Relaxed structures: Al2S2ClBr

One point defect at a time was put into Al2S2ClBr: S vacancy (site 2 of 2); Br vacancy. The perfect cell has 36 atoms. Its lattice was held, and the atoms relaxed.

A neutral S vacancy (site 2 of 2) in Al2S2ClBr (Cm), 36-atom cell, relaxed in HSE06+D3 (VASP):
35
Lattice="-4.3924 -5.5087 -6.1255 4.3924 -5.5087 6.1255 -9.7301 5.5087 6.2381" pbc="T T T"
Cl -10.354 -1.902 -1.956
Cl -3.249 -7.333 -1.943
Cl -3.245 -3.672 -1.929
S -6.949 -3.672 -1.285
Al -4.774 -3.672 -0.51
Al -0.045 -7.309 0
Al -0.045 -0.036 0
Al -7.109 -1.84 0.08
S -11.992 -0.132 0.827
S -4.931 -5.5 0.859
S -4.931 -1.845 0.859
Br -1.644 -7.326 1.579
Br -8.742 -1.858 1.617
Br -1.644 -0.019 1.579
Br -1.123 -3.672 1.703
Cl 1.143 -5.521 4.182
Cl -5.925 -3.672 4.236
Cl -5.962 0.066 4.169
S -9.697 -0.03 4.784
S -9.697 3.703 4.784
S -2.545 -5.51 4.854
S -9.598 -3.672 4.934
S -2.545 -1.835 4.854
Al -0.358 -5.512 5.633
Al -0.358 -1.833 5.633
Al -7.514 0.191 5.57
Al -7.514 3.482 5.57
Al -7.419 -3.672 5.7
Al -9.635 1.836 6.066
Al -2.71 -3.672 6.206
Al -2.716 0.004 6.206
S -0.537 -3.672 6.984
S -7.6 -1.704 6.952
Br -4.35 0.021 7.742
Br -4.333 -3.672 7.758

A neutral S vacancy (site 2 of 2) in Al2S2ClBr (Cm), 36-atom cell, relaxed in rVV10 (our DFT code):
35
Lattice="-4.1377 -5.5612 -5.6796 4.1377 -5.5612 5.6796 -9.7615 5.5612 6.2076" pbc="T T T"
Cl -3.115 -7.405 -1.812
Cl -3.111 -3.707 -1.798
Cl -10.124 -1.901 -1.593
S -6.859 -3.707 -1.124
Al -4.649 -3.707 -0.338
Al -0.049 -7.385 0.003
Al -0.049 -0.03 0.003
Al -7.041 -1.859 0.251
S -4.826 -5.552 1.041
S -4.826 -1.863 1.041
S -11.755 -0.132 1.262
Br -1.655 -7.403 1.627
Br -1.655 -0.012 1.627
Br -1.328 -3.707 1.666
Br -8.663 -1.89 1.855
Cl 1.023 -5.571 3.867
Cl -5.937 -3.707 4.126
Cl -5.986 0.047 4.087
S -2.709 -5.562 4.572
S -2.709 -1.853 4.572
S -9.71 -0.03 4.747
S -9.71 3.737 4.747
S -9.616 -3.707 4.891
Al -0.482 -5.564 5.362
Al -0.482 -1.851 5.362
Al -7.49 0.254 5.594
Al -7.49 3.454 5.594
Al -7.393 -3.707 5.674
Al -2.895 -3.707 5.932
Al -2.903 0.005 5.93
Al -9.807 1.854 6
S -0.689 -3.707 6.722
S -7.618 -1.721 6.941
Br -4.51 -3.707 7.546
Br -4.525 0.037 7.535

A neutral S vacancy (site 2 of 2) in Al2S2ClBr (Cm), 36-atom cell, relaxed in r2SCAN+D3(BJ) (our DFT code):
35
Lattice="-4.149 -5.5101 -5.7531 4.149 -5.5101 5.7531 -9.7091 5.5101 6.2304" pbc="T T T"
Cl -3.133 -7.336 -1.804
Cl -3.138 -3.673 -1.804
Cl -10.114 -1.894 -1.618
S -6.838 -3.673 -1.129
Al -4.653 -3.673 -0.357
Al -0.052 -7.316 -0.01
Al -0.052 -0.031 -0.01
Al -6.998 -1.842 0.232
S -4.812 -5.499 1.012
S -4.812 -1.847 1.012
S -11.734 -0.124 1.189
Br -1.623 -7.335 1.604
Br -1.252 -3.673 1.647
Br -1.623 -0.012 1.604
Br -8.602 -1.865 1.809
Cl 1.016 -5.521 3.949
Cl -5.965 0.057 4.135
Cl -5.929 -3.673 4.177
S -2.674 -5.511 4.639
S -2.674 -1.836 4.639
S -9.673 -0.029 4.777
S -9.673 3.703 4.777
S -9.581 -3.673 4.916
Al -0.477 -5.513 5.421
Al -0.477 -1.834 5.421
Al -7.487 0.203 5.584
Al -7.487 3.471 5.584
Al -7.39 -3.673 5.687
Al -2.844 -3.673 5.987
Al -2.849 0.005 5.986
Al -9.659 1.837 6.05
S -0.665 -3.673 6.769
S -7.585 -1.712 6.942
Br -4.44 -3.673 7.576
Br -4.453 0.029 7.562

A neutral Br vacancy in Al2S2ClBr (Cm), 36-atom cell, spin-polarized, relaxed in HSE06+D3 (VASP):
35
Lattice="-4.3924 -5.5087 -6.1255 4.3924 -5.5087 6.1255 -9.7301 5.5087 6.2381" pbc="T T T"
Cl -3.246 -7.337 -1.987
Cl -3.246 -3.681 -1.987
Cl -10.341 -1.826 -1.959
S -6.929 -3.669 -1.329
Al -4.764 -3.692 -0.545
Al -0.031 -7.344 0.01
Al -0.031 -3.673 0.01
Al -7.086 -1.869 0.049
Al -0.021 0 0.034
S -4.93 -5.509 0.822
S -4.911 -1.841 0.809
S -11.952 0 0.888
Br -1.615 -7.342 1.59
Br -1.615 -3.676 1.59
Br -8.676 -2.011 1.64
Br -1.616 0 1.603
Cl 1.095 -5.509 4.109
Cl -5.948 -3.683 4.167
Cl -5.866 0 4.256
S -2.537 -1.839 4.796
S -2.595 -5.509 4.862
S -9.607 -3.681 4.9
S -9.609 0 4.878
S -9.607 3.681 4.9
Al -0.386 -5.509 5.583
Al -0.371 -1.817 5.58
Al -7.434 0 5.637
Al -7.417 -3.674 5.652
Al -7.417 3.674 5.652
Al -2.694 -3.64 6.175
Al -2.792 0 6.224
S -0.519 -3.668 6.935
S -7.572 -1.83 7.001
S -7.572 1.83 7.001
Br -4.284 -3.498 7.765

A neutral Br vacancy in Al2S2ClBr (Cm), 36-atom cell, spin-polarized, relaxed in rVV10 (our DFT code):
35
Lattice="-4.1377 -5.5612 -5.6796 4.1377 -5.5612 5.6796 -9.7615 5.5612 6.2076" pbc="T T T"
Cl -3.126 -7.406 -1.831
Cl -3.126 -3.717 -1.831
S -6.847 -3.712 -1.122
Al -4.643 -3.732 -0.34
Al -0.075 -7.417 -0.026
Al -0.075 -3.706 -0.026
Al -0.065 0 0.002
Al -7.004 -1.871 0.231
S -4.817 -5.561 1.043
S -4.804 -1.855 1.016
S -11.742 0 1.29
Br -1.632 -7.415 1.629
Br -1.632 -3.707 1.629
Br -1.647 0 1.635
Br -8.599 -1.972 1.872
Cl 1.008 -5.561 3.828
Cl -5.97 -7.388 4.058
Cl -5.97 -3.734 4.058
Cl -5.872 0 4.171
S -2.727 -5.561 4.572
S -2.71 -1.849 4.557
S -9.656 -3.72 4.826
S -9.672 0 4.802
S -9.656 3.72 4.826
Al -0.488 -5.561 5.332
Al -0.505 -1.829 5.34
Al -7.43 -3.712 5.595
Al -7.466 0 5.567
Al -7.43 3.712 5.595
Al -2.866 -3.69 5.91
Al -3.001 0 6.027
S -0.666 -3.706 6.696
S -7.61 -1.844 6.946
S -7.61 1.844 6.946
Br -4.462 -3.59 7.551

A neutral Br vacancy in Al2S2ClBr (Cm), 36-atom cell, spin-polarized, relaxed in r2SCAN+D3(BJ) (our DFT code):
35
Lattice="-4.149 -5.5101 -5.7531 4.149 -5.5101 5.7531 -9.7091 5.5101 6.2304" pbc="T T T"
Cl -3.14 -7.338 -1.834
Cl -3.14 -3.682 -1.834
S -6.819 -3.68 -1.144
Al -4.643 -3.696 -0.364
Al -0.058 -7.347 -0.024
Al -0.058 -3.673 -0.024
Al -0.047 0 0.004
Al -6.969 -1.859 0.204
S -4.809 -5.51 1.004
S -4.794 -1.84 0.98
S -11.711 0 1.232
Br -1.603 -7.346 1.602
Br -1.603 -3.675 1.602
Br -1.613 0 1.609
Br -8.543 -1.964 1.821
Cl 0.993 -5.51 3.899
Cl -5.954 -7.327 4.113
Cl -5.954 -3.693 4.113
Cl -5.868 0 4.209
S -2.698 -5.51 4.637
S -2.67 -1.83 4.609
S -9.62 0 4.84
S -9.603 -3.684 4.865
S -9.603 3.684 4.865
Al -0.488 -5.51 5.385
Al -0.494 -1.814 5.389
Al -7.405 -3.676 5.626
Al -7.439 0 5.597
Al -7.405 3.676 5.626
Al -2.82 -3.651 5.957
Al -2.933 0 6.051
S -0.645 -3.671 6.734
S -7.571 -1.826 6.963
S -7.571 1.826 6.963
Br -4.394 -3.547 7.574
